Relaxed structures: BaAu2SnS4

In BaAu2SnS4, one Sn atom in 4 was replaced by In or Bi. All runs used one cell of 32 atoms, in which the atoms and the lattice relaxed.

BaAu2SnS4 (C2221), relaxed in r2SCAN (our DFT code):
{"group": "C222_1", "cell": {"a": 6.701, "b": 11.18, "c": 11.152}, "sites": [["Au", "8c", 0.0062, 0.0923, 0.5954], ["Ba", "4b", 0, 0.2219, 0.25], ["S", "8c", 0.2111, 0.3247, 0.0062], ["S", "8c", 0.2168, 0.4876, 0.3226], ["Sn", "4a", 0.0048, 0.5, 0.5]]}

BaAu2SnS4 (C2221), relaxed in PBEsol (our DFT code):
{"group": "C222_1", "cell": {"a": 6.678, "b": 10.948, "c": 10.802}, "sites": [["Au", "8c", 0.0037, 0.0942, 0.597], ["Ba", "4b", 0, 0.2183, 0.25], ["S", "8c", 0.2152, 0.4852, 0.3163], ["S", "8c", 0.2154, 0.3203, 0.0045], ["Sn", "4a", 0.0018, 0.5, 0.5]]}

BaAu2SnS4 (C2221), relaxed in r2SCAN+D3(BJ) (our DFT code):
{"group": "C222_1", "cell": {"a": 6.702, "b": 11.004, "c": 10.974}, "sites": [["Au", "8c", 0.0033, 0.0933, 0.597], ["Ba", "4b", 0, 0.2205, 0.25], ["S", "8c", 0.214, 0.4884, 0.3205], ["S", "8c", 0.2145, 0.3226, 0.0057], ["Sn", "4a", 0.0015, 0.5, 0.5]]}

BaAu2SnS4 (C2221), relaxed in optB88-vdW (CP2K):
{"group": "C222_1", "cell": {"a": 6.809, "b": 11.182, "c": 11.103}, "sites": [["Au", "8c", 0.0037, 0.0943, 0.5967], ["Ba", "4b", 0, 0.2168, 0.25], ["S", "8c", 0.2141, 0.4848, 0.3182], ["S", "8c", 0.2143, 0.3212, 0.0052], ["Sn", "4a", 0.0023, 0.5, 0.5]]}

In substituting for Sn in BaAu2SnS4 (C2221), 1 in 4, relaxed in r2SCAN (our DFT code):
{"group": "C2", "cell": {"a": 24.576, "b": 6.753, "c": 11.069, "beta": 116.39}, "sites": [["Au", "4c", 0.0462, 0.7479, 0.6387], ["Au", "4c", 0.0468, 0.2563, 0.1391], ["Au", "4c", 0.201, 0.7464, 0.7933], ["Au", "4c", 0.2045, 0.2474, 0.2965], ["Ba", "4c", 0.1226, 0.2504, 0.9058], ["Ba", "4c", 0.1228, 0.7513, 0.3957], ["In", "2a", 0, 0.7568, 0], ["S", "4c", 0.0004, 0.5334, 0.18], ["S", "4c", 0.002, 0.032, 0.6776], ["S", "4c", 0.0892, 0.4623, 0.6], ["S", "4c", 0.0915, 0.9713, 0.1043], ["S", "4c", 0.1594, 0.0344, 0.6726], ["S", "4c", 0.1622, 0.5357, 0.1755], ["S", "4c", 0.2457, 0.4649, 0.9226], ["S", "4c", 0.2493, 0.9645, 0.4249], ["Sn", "2b", 0, 0.2503, 0.5], ["Sn", "4c", 0.2487, 0.2484, 0.7494]]}

In substituting for Sn in BaAu2SnS4 (C2221), 1 in 4, relaxed in PBEsol (our DFT code):
{"group": "C2", "cell": {"a": 23.876, "b": 6.727, "c": 10.827, "beta": 116.73}, "sites": [["Au", "4c", 0.0478, 0.745, 0.642], ["Au", "4c", 0.0488, 0.2526, 0.143], ["Au", "4c", 0.2001, 0.7498, 0.7937], ["Au", "4c", 0.2036, 0.2507, 0.2978], ["Ba", "4c", 0.123, 0.7518, 0.3995], ["Ba", "4c", 0.1231, 0.2503, 0.9081], ["In", "2a", 0, 0.7519, 0], ["S", "4c", 0.0007, 0.5286, 0.1842], ["S", "4c", 0.002, 0.0274, 0.6821], ["S", "4c", 0.0925, 0.4602, 0.6044], ["S", "4c", 0.0944, 0.9673, 0.1077], ["S", "4c", 0.1565, 0.0376, 0.671], ["S", "4c", 0.1588, 0.5373, 0.1735], ["S", "4c", 0.2466, 0.4705, 0.9282], ["S", "4c", 0.25, 0.9691, 0.4305], ["Sn", "2b", 0, 0.2469, 0.5], ["Sn", "4c", 0.2492, 0.2525, 0.75]]}

In substituting for Sn in BaAu2SnS4 (C2221), 1 in 4, relaxed in optB88-vdW (CP2K):
{"group": "C2", "cell": {"a": 24.566, "b": 6.849, "c": 11.074, "beta": 116.56}, "sites": [["Au", "4c", 0.0474, 0.7474, 0.6416], ["Au", "4c", 0.048, 0.2525, 0.1414], ["Au", "4c", 0.2008, 0.7489, 0.7945], ["Au", "4c", 0.2036, 0.2499, 0.2975], ["Ba", "4c", 0.1229, 0.7515, 0.4006], ["Ba", "4c", 0.1231, 0.2499, 0.9093], ["In", "2a", 0, 0.7527, 0], ["S", "4c", 0.0008, 0.5295, 0.1832], ["S", "4c", 0.0021, 0.0305, 0.6812], ["S", "4c", 0.0914, 0.4611, 0.6042], ["S", "4c", 0.0931, 0.9663, 0.1067], ["S", "4c", 0.1578, 0.0373, 0.6724], ["S", "4c", 0.1597, 0.5379, 0.1748], ["S", "4c", 0.2464, 0.4681, 0.9268], ["S", "4c", 0.2495, 0.9673, 0.4289], ["Sn", "2b", 0, 0.2497, 0.5], ["Sn", "4c", 0.2493, 0.2507, 0.7498]]}

Bi substituting for Sn in BaAu2SnS4 (C2221), 1 in 4, relaxed in r2SCAN (our DFT code):
{"group": "C2", "cell": {"a": 24.918, "b": 6.731, "c": 11.138, "beta": 116.16}, "sites": [["Au", "4c", 0.0486, 0.734, 0.4501], ["Au", "4c", 0.0492, 0.2525, 0.9599], ["Au", "4c", 0.2023, 0.762, 0.608], ["Au", "4c", 0.2035, 0.2584, 0.1139], ["Ba", "4c", 0.1244, 0.2534, 0.3448], ["Ba", "4c", 0.1251, 0.7444, 0.8468], ["Bi", "2b", 0, 0.2239, 0.5], ["S", "4c", 0.001, 0.4655, 0.316], ["S", "4c", 0.0057, 0.9708, 0.8313], ["S", "4c", 0.0888, 0.5421, 0.0798], ["S", "4c", 0.1005, 0.0025, 0.5772], ["S", "4c", 0.1616, 0.9699, 0.1496], ["S", "4c", 0.1622, 0.4666, 0.6471], ["S", "4c", 0.2473, 0.5411, 0.0743], ["S", "4c", 0.249, 0.0423, 0.5693], ["Sn", "2a", 0, 0.7522, 0], ["Sn", "4c", 0.2493, 0.7565, 0.2522]]}

Bi substituting for Sn in BaAu2SnS4 (C2221), 1 in 4, relaxed in PBEsol (our DFT code):
{"group": "C2", "cell": {"a": 24.227, "b": 6.695, "c": 10.882, "beta": 116.39}, "sites": [["Au", "4c", 0.0486, 0.2354, 0.9492], ["Au", "4c", 0.05, 0.7558, 0.4589], ["Au", "4c", 0.2019, 0.2606, 0.1029], ["Au", "4c", 0.2029, 0.7571, 0.6119], ["Ba", "4c", 0.1239, 0.7524, 0.8416], ["Ba", "4c", 0.1252, 0.2434, 0.3436], ["Bi", "2a", 0, 0.7214, 0], ["S", "4c", 0.0004, 0.9666, 0.189], ["S", "4c", 0.0052, 0.4753, 0.3259], ["S", "4c", 0.092, 0.0444, 0.5819], ["S", "4c", 0.1046, 0.502, 0.0789], ["S", "4c", 0.1584, 0.4693, 0.6439], ["S", "4c", 0.1595, 0.9659, 0.1411], ["S", "4c", 0.2485, 0.0378, 0.5717], ["S", "4c", 0.2495, 0.0409, 0.9366], ["Sn", "2b", 0, 0.2553, 0.5], ["Sn", "4c", 0.2491, 0.2546, 0.7531]]}

Bi substituting for Sn in BaAu2SnS4 (C2221), 1 in 4, relaxed in r2SCAN+D3(BJ) (our DFT code):
{"group": "C2", "cell": {"a": 24.528, "b": 6.729, "c": 10.965, "beta": 116.17}, "sites": [["Au", "4c", 0.049, 0.7368, 0.4494], ["Au", "4c", 0.0501, 0.2557, 0.9601], ["Au", "4c", 0.2018, 0.7589, 0.6053], ["Au", "4c", 0.2029, 0.2558, 0.1123], ["Ba", "4c", 0.1242, 0.2527, 0.3434], ["Ba", "4c", 0.1253, 0.7444, 0.846], ["Bi", "2b", 0, 0.2261, 0.5], ["S", "4c", 0.0004, 0.4683, 0.3134], ["S", "4c", 0.0057, 0.9746, 0.8291], ["S", "4c", 0.0899, 0.5452, 0.0823], ["S", "4c", 0.1018, 0.0047, 0.579], ["S", "4c", 0.1607, 0.9672, 0.1493], ["S", "4c", 0.1611, 0.4638, 0.6464], ["S", "4c", 0.2478, 0.538, 0.0728], ["S", "4c", 0.2495, 0.0397, 0.5668], ["Sn", "2a", 0, 0.7557, 0], ["Sn", "4c", 0.2494, 0.7534, 0.2525]]}

Bi substituting for Sn in BaAu2SnS4 (C2221), 1 in 4, relaxed in optB88-vdW (CP2K):
{"group": "C2", "cell": {"a": 24.858, "b": 6.833, "c": 11.14, "beta": 116.32}, "sites": [["Au", "4c", 0.0494, 0.2368, 0.9489], ["Au", "4c", 0.0502, 0.7543, 0.4597], ["Au", "4c", 0.2025, 0.2588, 0.1039], ["Au", "4c", 0.2031, 0.7567, 0.6115], ["Ba", "4c", 0.124, 0.7512, 0.8402], ["Ba", "4c", 0.1252, 0.2437, 0.3423], ["Bi", "2a", 0, 0.7269, 0], ["S", "4c", 0.0006, 0.9687, 0.8115], ["S", "4c", 0.0056, 0.4739, 0.3278], ["S", "4c", 0.0911, 0.0446, 0.5805], ["S", "4c", 0.1031, 0.5049, 0.0784], ["S", "4c", 0.1595, 0.4679, 0.6443], ["S", "4c", 0.1601, 0.9646, 0.1416], ["S", "4c", 0.2482, 0.0383, 0.5717], ["S", "4c", 0.2498, 0.0406, 0.9342], ["Sn", "2b", 0, 0.2538, 0.5], ["Sn", "4c", 0.2493, 0.2546, 0.7524]]}
